Orthorhombic Ag2HgGeO4 from first principles

This crystal was derived from Ag2HgGeO4 (Fmm2) by rearranging the Ag and Hg atoms into a pattern of space group Ama2.

Method
Structure relaxed by r2SCAN in our DFT code. Also run on that structure: the hybrid M05 (VASP). Relaxed separately: PBEsol (our DFT code) and the machine-learned potential MACE-MPA-0.

Computing times, on virtual CPUs of a shared AMD EPYC server
Method | k-points | One run
r2SCAN (our DFT code) | 6×6×5 | 3.3 min on 1 CPU
r2SCAN (VASP) | 6×6×5 | not given
PBEsol (our DFT code) | 6×6×5 | 2.2 min on 1 CPU
r2SCAN (our DFT code, second run) | 6×6×5 | 2.4 min on 4 CPUs
mTASK (VASP) | 6×6×5 | not given
M05 (VASP) | 3×3×3 | not given
MACE-MPA-0 | n/a | under 1 s on 1 CPU
One run is the wall time to compute the 16-atom cell from scratch, at fixed geometry with those k-points, plus any analysis of its bands, orbitals and charges, which differs between methods.

Spin-orbit coupling is left out of the properties listed below, though the crystal holds Hg. M05 is a global hybrid meta-GGA of the Minnesota family, with many parameters that were fitted to molecules. M05 typically makes a semiconductor's gap 0.8 eV too wide.

Properties
Property | Method and value
Band gap (eV) | r2SCAN gives 0.00, M05 gives 1.34, PBEsol gives 0.00
Formation energy (eV/atom) | r2SCAN gives −0.765, PBEsol gives −0.666, MACE-MPA-0 gives −0.807
Volume per atom (Å³) | r2SCAN gives 15.32, PBEsol gives 15.01, MACE-MPA-0 gives 16.11

It has no band gap in r2SCAN.

Stability
At 0 K, PBEsol finds it unstable, with imaginary vibration at the zone centre (down to 36i cm⁻¹). In r2SCAN another ordering, of space group C2, lies 25 meV/atom lower.

Structure
data_Ag2HgGeO4
_symmetry_space_group_name_H-M 'Ama2'
_symmetry_Int_Tables_number 40
_cell_length_a 7.123
_cell_length_b 7.26
_cell_length_c 9.483
_cell_angle_alpha 90
_cell_angle_beta 90
_cell_angle_gamma 90
loop_
_atom_site_label
_atom_site_fract_x
_atom_site_fract_y
_atom_site_fract_z
O1 0.25 0.0616 0.399
O2 0.25 0.4611 0.4018
O3 0.5441 0.243 0.11
Ge1 0.75 0.2359 0.0064
Ag1 0 0 0.7506
Hg1 0 0 0.2506
Ag2 0.75 0.2439 0.4734

Ag has 4 O at 2.25 to 2.46 Å; Hg has 4 O at 2.23 to 2.31 Å; Ge has 4 O at 1.74 to 1.79 Å.